Relaxed structures: Hg2ZnSTe2

Films of Hg2ZnSTe2 with (010) faces were cut to different thicknesses. Each has the bulk's composition, and bare surfaces. Indices refer to the conventional cell of the ordered crystal (Imm2). The in-plane lattice was held at the bulk's, and all atoms relaxed.

The (010) surface of Hg2ZnSTe2 (Imm2), 4.4 Å film, relaxed in PBEsol (VASP):
12
Lattice="18.3943 0 0 0 4.3178 0 0 0 15.1925" pbc="T T F"
Te 14.441 0 5.543
Te 7.241 0 5.687
Hg 8.847 2.159 6.257
Zn 12.059 0 6.479
S 11.191 2.159 6.928
Hg 15.199 2.159 7.085
Hg 6.002 0 8.107
S 1.994 0 8.265
Zn 2.862 2.159 8.713
Hg 18.044 0 8.935
Te 16.438 2.159 9.506
Te 5.243 2.159 9.65

The (010) surface of Hg2ZnSTe2 (Imm2), 6.6 Å film, relaxed in PBEsol (VASP):
18
Lattice="18.3943 0 0 0 4.3178 0 0 0 17.3851" pbc="T T F"
Te 7.768 0 6.198
Te 13.395 0 6.312
S 1.807 0 6.485
Zn 2.684 2.159 6.965
Hg 9.23 2.159 7.015
Hg 14.931 2.159 6.993
Hg 0.544 0 8.693
Hg 6.481 0 8.693
Zn 12.28 0 8.693
Te 4.623 2.159 8.693
S 11.088 2.159 8.693
Te 17.105 2.159 8.693
Zn 2.684 2.159 10.42
Hg 9.23 2.159 10.37
Hg 14.931 2.159 10.392
S 1.807 0 10.9
Te 13.395 0 11.073
Te 7.768 0 11.187

The (010) surface of Hg2ZnSTe2 (Imm2), 8.8 Å film, relaxed in PBEsol (VASP):
24
Lattice="18.3943 0 0 0 4.3178 0 0 0 19.5776" pbc="T T F"
Te 8.191 0 6.142
S 1.751 0 6.297
Te 13.241 0 6.464
Zn 2.574 2.159 6.86
Hg 14.748 2.159 7.248
Hg 9.417 2.159 7.342
Hg 6.281 0 8.107
Hg 0.204 0 8.259
Te 4.546 2.159 8.543
Zn 12.186 0 8.84
Te 16.947 2.159 8.868
S 11.082 2.159 9.157
S 1.885 0 10.421
Te 7.75 0 10.71
Zn 2.989 2.159 10.737
Te 13.744 0 11.035
Hg 9.401 2.159 11.319
Hg 15.478 2.159 11.47
Hg 0.22 0 12.236
Hg 5.551 0 12.329
Zn 11.771 0 12.718
Te 4.044 2.159 13.114
S 10.949 2.159 13.281
Te 17.388 2.159 13.435
